Relaxed structures: Nb3VSe6

A uniaxial stress strained Nb3VSe6 along [1-100]. Positive strain is tensile. Indices refer to the conventional cell of the ordered crystal (P6322). The atoms and the rest of the lattice relaxed, so that the only stress is the imposed one.

Nb3VSe6 (P6322), spin-polarized, relaxed in PBEsol (GPAW):
{"group": "P6_322", "cell": {"a": 5.962, "c": 12.572}, "sites": [["Nb", "2a", 0, 0, 0], ["Nb", "4f", "1/3", "2/3", 0.0004], ["Se", "12i", 0.0045, 0.3333, 0.868], ["V", "2c", "1/3", "2/3", 0.25]]}

Nb3VSe6 (P6322), +0.75% uniaxial strain along [1-100], spin-polarized, relaxed in PBEsol (GPAW):
{"group": "C222_1", "cell": {"a": 5.953, "b": 10.403, "c": 12.545}, "sites": [["Nb", "4a", 0.0002, 0, 0.5], ["Nb", "8c", 0.0002, 0.3334, 0.4997], ["Se", "8c", 0.1616, 0.1666, 0.6318], ["Se", "8c", 0.1682, 0.1646, 0.3681], ["Se", "8c", 0.1685, 0.498, 0.632], ["V", "4b", 0, 0.3333, 0.25]]}

Nb3VSe6 (P6322), +1.5% uniaxial strain along [1-100], spin-polarized, relaxed in PBEsol (GPAW):
{"group": "C222_1", "cell": {"a": 5.945, "b": 10.481, "c": 12.519}, "sites": [["Nb", "4a", 0.0004, 0, 0.5], ["Nb", "8c", 0.0004, 0.3336, 0.4998], ["Se", "8c", 0.1611, 0.1666, 0.6317], ["Se", "8c", 0.1675, 0.1648, 0.3681], ["Se", "8c", 0.168, 0.4982, 0.632], ["V", "4b", 0, 0.3333, 0.25]]}

Nb3VSe6 (P6322), +2.25% uniaxial strain along [1-100], spin-polarized, relaxed in PBEsol (GPAW):
{"group": "C222_1", "cell": {"a": 5.936, "b": 10.558, "c": 12.494}, "sites": [["Nb", "4a", 0.0006, 0, 0.5], ["Nb", "8c", 0.0006, 0.3337, 0.4999], ["Se", "8c", 0.1607, 0.1667, 0.6316], ["Se", "8c", 0.1667, 0.165, 0.3681], ["Se", "8c", 0.1676, 0.4984, 0.6321], ["V", "4b", 0, 0.3333, 0.25]]}

Nb3VSe6 (P6322), +2.25% uniaxial strain along [1-100], other dimensions held, spin-polarized, relaxed in PBEsol (GPAW):
{"group": "C222_1", "cell": {"a": 5.962, "b": 10.558, "c": 12.572}, "sites": [["Nb", "4a", 0.0004, 0, 0.5], ["Nb", "8c", 0.0005, 0.3336, 0.5], ["Se", "8c", 0.1618, 0.1666, 0.6309], ["Se", "8c", 0.1665, 0.1653, 0.3689], ["Se", "8c", 0.1674, 0.4988, 0.6313], ["V", "4b", 0, 0.3333, 0.25]]}
